Relaxed structures: In

In pure In, every In atom was replaced by Al, Cu, Sn or Au. Each began in the structure of In, and the atoms and the lattice relaxed within its symmetry.

Sn (I4/mmm), relaxed in LDA:
{"group": "I4/mmm", "cell": {"a": 3.491, "c": 4.219}, "sites": [["Sn", "2a", 0, 0, 0]]}
